Relaxed structures: BaPbC4N4S4

In BaPbC4N4S4, every Ba atom was replaced by Ca, Sr or Cd. Each began in the structure of BaPbC4N4S4, and the atoms and the lattice relaxed within its symmetry.

BaPbC4N4S4 (C2), relaxed in HSE06 (our DFT code):
{"group": "C2", "cell": {"a": 10.512, "b": 6.602, "c": 8.535, "beta": 90.39}, "sites": [["Ba", "2b", 0, 0.8997, 0.5], ["C", "4c", 0.1138, 0.6363, 0.8603], ["C", "4c", 0.1229, 0.3592, 0.3451], ["N", "4c", 0.0594, 0.7764, 0.8094], ["N", "4c", 0.0641, 0.2228, 0.2943], ["Pb", "2a", 0, 0.1294, 0], ["S", "4c", 0.1944, 0.4449, 0.9315], ["S", "4c", 0.2042, 0.5459, 0.4188]]}

BaPbC4N4S4 (C2), relaxed in BEEF-vdW (VASP):
{"group": "C2", "cell": {"a": 10.677, "b": 6.667, "c": 8.586, "beta": 90.42}, "sites": [["Ba", "2b", 0, 0.8992, 0.5], ["C", "4c", 0.1159, 0.6373, 0.8597], ["C", "4c", 0.122, 0.3604, 0.3455], ["N", "4c", 0.0601, 0.7795, 0.813], ["N", "4c", 0.0628, 0.2226, 0.2969], ["Pb", "2a", 0, 0.1175, 0], ["S", "4c", 0.1961, 0.4459, 0.9232], ["S", "4c", 0.2032, 0.546, 0.4152]]}

BaPbC4N4S4 (C2), relaxed in r2SCAN+SOC (our DFT code):
{"group": "C2", "cell": {"a": 10.182, "b": 6.682, "c": 8.394, "beta": 90.44}, "sites": [["Ba", "2a", 0, 0.1002, 0], ["C", "4c", 0.1184, 0.6407, 0.1544], ["C", "4c", 0.12, 0.359, 0.6372], ["N", "4c", 0.0579, 0.7772, 0.2039], ["N", "4c", 0.0611, 0.2189, 0.6838], ["Pb", "2b", 0, 0.898, 0.5], ["S", "4c", 0.2022, 0.4554, 0.0827], ["S", "4c", 0.2029, 0.5496, 0.5725]]}

CaPbC4N4S4 (C2), relaxed in PBEsol (our DFT code):
{"group": "C2", "cell": {"a": 9.735, "b": 6.373, "c": 7.906, "beta": 90.74}, "sites": [["C", "4c", 0.1185, 0.3672, 0.6549], ["C", "4c", 0.1206, 0.6347, 0.1448], ["Ca", "2a", 0, 0.0878, 0], ["N", "4c", 0.0585, 0.2248, 0.7165], ["N", "4c", 0.0595, 0.7877, 0.1861], ["Pb", "2b", 0, 0.9002, 0.5], ["S", "4c", 0.2032, 0.5597, 0.5706], ["S", "4c", 0.2068, 0.4318, 0.083]]}

CaPbC4N4S4 (C2), relaxed in r2SCAN (our DFT code):
{"group": "C2", "cell": {"a": 9.847, "b": 6.454, "c": 8.004, "beta": 90.62}, "sites": [["C", "4c", 0.1163, 0.3629, 0.6543], ["C", "4c", 0.1188, 0.6395, 0.1431], ["Ca", "2a", 0, 0.0902, 0], ["N", "4c", 0.0576, 0.2235, 0.7152], ["N", "4c", 0.0589, 0.7891, 0.1851], ["Pb", "2b", 0, 0.8951, 0.5], ["S", "4c", 0.2001, 0.5523, 0.5703], ["S", "4c", 0.2034, 0.4401, 0.08]]}

CaPbC4N4S4 (C2), relaxed in BEEF-vdW (VASP):
{"group": "C2", "cell": {"a": 10.383, "b": 6.461, "c": 8.175, "beta": 90.4}, "sites": [["C", "4c", 0.1158, 0.6359, 0.8435], ["C", "4c", 0.1192, 0.3597, 0.3574], ["Ca", "2b", 0, 0.909, 0.5], ["N", "4c", 0.06, 0.776, 0.7815], ["N", "4c", 0.0615, 0.2084, 0.3172], ["Pb", "2a", 0, 0.1155, 0], ["S", "4c", 0.196, 0.4474, 0.9278], ["S", "4c", 0.2001, 0.5604, 0.4159]]}

CaPbC4N4S4 (C2), relaxed in r2SCAN+SOC (our DFT code):
{"group": "C2", "cell": {"a": 9.863, "b": 6.444, "c": 8.009, "beta": 90.7}, "sites": [["C", "4c", 0.1158, 0.364, 0.6548], ["C", "4c", 0.1192, 0.6394, 0.1435], ["Ca", "2a", 0, 0.0904, 0], ["N", "4c", 0.0575, 0.2253, 0.717], ["N", "4c", 0.0592, 0.7891, 0.185], ["Pb", "2b", 0, 0.8896, 0.5], ["S", "4c", 0.1995, 0.5524, 0.569], ["S", "4c", 0.2039, 0.4398, 0.0811]]}

SrPbC4N4S4 (C2), relaxed in PBEsol (our DFT code):
{"group": "C2", "cell": {"a": 9.846, "b": 6.486, "c": 8.075, "beta": 90.69}, "sites": [["C", "4c", 0.1202, 0.3661, 0.6467], ["C", "4c", 0.1207, 0.6345, 0.1482], ["N", "4c", 0.0592, 0.7808, 0.1943], ["N", "4c", 0.0596, 0.2231, 0.7002], ["Pb", "2b", 0, 0.9006, 0.5], ["S", "4c", 0.2054, 0.5599, 0.5734], ["S", "4c", 0.2065, 0.4386, 0.0807], ["Sr", "2a", 0, 0.0932, 0]]}

SrPbC4N4S4 (C2), relaxed in r2SCAN (our DFT code):
{"group": "C2", "cell": {"a": 9.937, "b": 6.582, "c": 8.168, "beta": 90.66}, "sites": [["C", "4c", 0.1179, 0.3617, 0.6454], ["C", "4c", 0.1188, 0.6393, 0.1471], ["N", "4c", 0.0585, 0.7823, 0.1932], ["N", "4c", 0.0586, 0.2219, 0.6988], ["Pb", "2b", 0, 0.8968, 0.5], ["S", "4c", 0.202, 0.5517, 0.5713], ["S", "4c", 0.2033, 0.4468, 0.0791], ["Sr", "2a", 0, 0.0959, 0]]}

SrPbC4N4S4 (C2), relaxed in BEEF-vdW (VASP):
{"group": "C2", "cell": {"a": 10.351, "b": 6.614, "c": 8.369, "beta": 90.48}, "sites": [["C", "4c", 0.1167, 0.6375, 0.8531], ["C", "4c", 0.1199, 0.36, 0.3529], ["N", "4c", 0.0594, 0.7777, 0.7993], ["N", "4c", 0.0608, 0.2161, 0.3082], ["Pb", "2a", 0, 0.1124, 0], ["S", "4c", 0.1985, 0.4486, 0.9265], ["S", "4c", 0.2021, 0.5523, 0.4175], ["Sr", "2b", 0, 0.9033, 0.5]]}

SrPbC4N4S4 (C2), relaxed in r2SCAN+SOC (our DFT code):
{"group": "C2", "cell": {"a": 9.944, "b": 6.567, "c": 8.176, "beta": 90.82}, "sites": [["C", "4c", 0.1174, 0.3633, 0.6461], ["C", "4c", 0.1193, 0.6386, 0.1475], ["N", "4c", 0.0583, 0.2239, 0.7003], ["N", "4c", 0.0588, 0.7817, 0.1933], ["Pb", "2b", 0, 0.8912, 0.5], ["S", "4c", 0.2016, 0.5528, 0.571], ["S", "4c", 0.2038, 0.4462, 0.0798], ["Sr", "2a", 0, 0.0957, 0]]}

CdPbC4N4S4 (C2), relaxed in PBEsol (our DFT code):
{"group": "C2", "cell": {"a": 13.459, "b": 5.637, "c": 7.367, "beta": 94.05}, "sites": [["C", "4c", 0.1059, 0.3753, 0.8739], ["C", "4c", 0.1158, 0.6237, 0.3544], ["Cd", "2a", 0, 0.8787, 0], ["N", "4c", 0.0676, 0.7923, 0.3037], ["N", "4c", 0.0678, 0.1878, 0.841], ["Pb", "2b", 0, 0.1127, 0.5], ["S", "4c", 0.1593, 0.6296, 0.9097], ["S", "4c", 0.1814, 0.3956, 0.4189]]}

CdPbC4N4S4 (C2), relaxed in r2SCAN (our DFT code) (doubtful: it relaxed to a cell whose proportions differ from the given one's by over 8%):
{"group": "C2", "cell": {"a": 13.326, "b": 5.712, "c": 7.464, "beta": 94.05}, "sites": [["C", "4c", 0.1068, 0.3701, 0.8748], ["C", "4c", 0.1161, 0.6291, 0.3533], ["Cd", "2a", 0, 0.877, 0], ["N", "4c", 0.0682, 0.7951, 0.3039], ["N", "4c", 0.069, 0.1861, 0.8422], ["Pb", "2b", 0, 0.1139, 0.5], ["S", "4c", 0.1608, 0.6204, 0.9109], ["S", "4c", 0.1821, 0.4038, 0.4156]]}

CdPbC4N4S4 (C2), relaxed in BEEF-vdW (VASP) (doubtful: it relaxed to a cell whose proportions differ from the given one's by over 8%):
{"group": "C2", "cell": {"a": 13.671, "b": 5.823, "c": 7.678, "beta": 92.22}, "sites": [["C", "4c", 0.1061, 0.3634, 0.872], ["C", "4c", 0.1158, 0.6361, 0.3512], ["Cd", "2a", 0, 0.8704, 0], ["N", "4c", 0.0697, 0.8012, 0.3048], ["N", "4c", 0.0701, 0.1814, 0.8387], ["Pb", "2b", 0, 0.1192, 0.5], ["S", "4c", 0.1576, 0.6097, 0.9084], ["S", "4c", 0.1788, 0.4134, 0.4091]]}

CdPbC4N4S4 (C2), relaxed in r2SCAN+SOC (our DFT code) (doubtful: it relaxed to a cell whose proportions differ from the given one's by over 8%):
{"group": "C2", "cell": {"a": 13.326, "b": 5.708, "c": 7.469, "beta": 93.96}, "sites": [["C", "4c", 0.1069, 0.37, 0.8746], ["C", "4c", 0.1158, 0.6291, 0.3531], ["Cd", "2a", 0, 0.8774, 0], ["N", "4c", 0.0682, 0.7951, 0.3028], ["N", "4c", 0.069, 0.1859, 0.8421], ["Pb", "2b", 0, 0.1142, 0.5], ["S", "4c", 0.1609, 0.6201, 0.9106], ["S", "4c", 0.1815, 0.404, 0.4165]]}

SrPbC4N4S4 (C2), held on the lattice of BaPbC4N4S4, relaxed in HSE06 (our DFT code):
{"group": "C2", "cell": {"a": 10.509, "b": 6.604, "c": 8.536, "beta": 90.38}, "sites": [["C", "4c", 0.1108, 0.6354, 0.8485], ["C", "4c", 0.1205, 0.3543, 0.3534], ["N", "4c", 0.0595, 0.7667, 0.782], ["N", "4c", 0.0628, 0.2148, 0.3047], ["Pb", "2a", 0, 0.1543, 0], ["S", "4c", 0.1888, 0.4559, 0.9413], ["S", "4c", 0.2005, 0.5439, 0.4241], ["Sr", "2b", 0, 0.9036, 0.5]]}

SrPbC4N4S4 (C2), held on the lattice of BaPbC4N4S4, relaxed in PBEsol (our DFT code):
{"group": "C2", "cell": {"a": 10.11, "b": 6.576, "c": 8.29, "beta": 90.15}, "sites": [["C", "4c", 0.118, 0.3568, 0.6432], ["C", "4c", 0.1194, 0.6447, 0.1451], ["N", "4c", 0.0606, 0.7887, 0.1939], ["N", "4c", 0.0607, 0.2162, 0.6998], ["Pb", "2b", 0, 0.8932, 0.5], ["S", "4c", 0.1991, 0.5467, 0.5648], ["S", "4c", 0.2012, 0.4519, 0.0738], ["Sr", "2a", 0, 0.0967, 0]]}

SrPbC4N4S4 (C2), held on the lattice of BaPbC4N4S4, relaxed in r2SCAN (our DFT code):
{"group": "C2", "cell": {"a": 10.183, "b": 6.696, "c": 8.382, "beta": 90.33}, "sites": [["C", "4c", 0.1157, 0.3531, 0.6431], ["C", "4c", 0.1175, 0.6491, 0.144], ["N", "4c", 0.0598, 0.2159, 0.699], ["N", "4c", 0.06, 0.7893, 0.1929], ["Pb", "2b", 0, 0.8865, 0.5], ["S", "4c", 0.196, 0.5393, 0.5652], ["S", "4c", 0.1981, 0.4604, 0.0721], ["Sr", "2a", 0, 0.0992, 0]]}

SrPbC4N4S4 (C2), held on the lattice of BaPbC4N4S4, relaxed in BEEF-vdW (VASP):
{"group": "C2", "cell": {"a": 10.66, "b": 6.674, "c": 8.585, "beta": 90.48}, "sites": [["C", "4c", 0.1117, 0.6353, 0.8485], ["C", "4c", 0.1207, 0.3561, 0.3533], ["N", "4c", 0.0591, 0.7706, 0.7873], ["N", "4c", 0.0632, 0.2146, 0.307], ["Pb", "2a", 0, 0.1459, 0], ["S", "4c", 0.1901, 0.4531, 0.932], ["S", "4c", 0.1999, 0.5453, 0.4199], ["Sr", "2b", 0, 0.9043, 0.5]]}

SrPbC4N4S4 (C2), held on the lattice of BaPbC4N4S4, relaxed in r2SCAN+SOC (our DFT code):
{"group": "C2", "cell": {"a": 10.18, "b": 6.683, "c": 8.394, "beta": 90.43}, "sites": [["C", "4c", 0.1127, 0.3632, 0.6483], ["C", "4c", 0.1196, 0.645, 0.1453], ["N", "4c", 0.0585, 0.2297, 0.7106], ["N", "4c", 0.061, 0.7848, 0.1939], ["Pb", "2b", 0, 0.8558, 0.5], ["S", "4c", 0.1939, 0.5443, 0.5622], ["S", "4c", 0.2008, 0.4571, 0.0742], ["Sr", "2a", 0, 0.0963, 0]]}
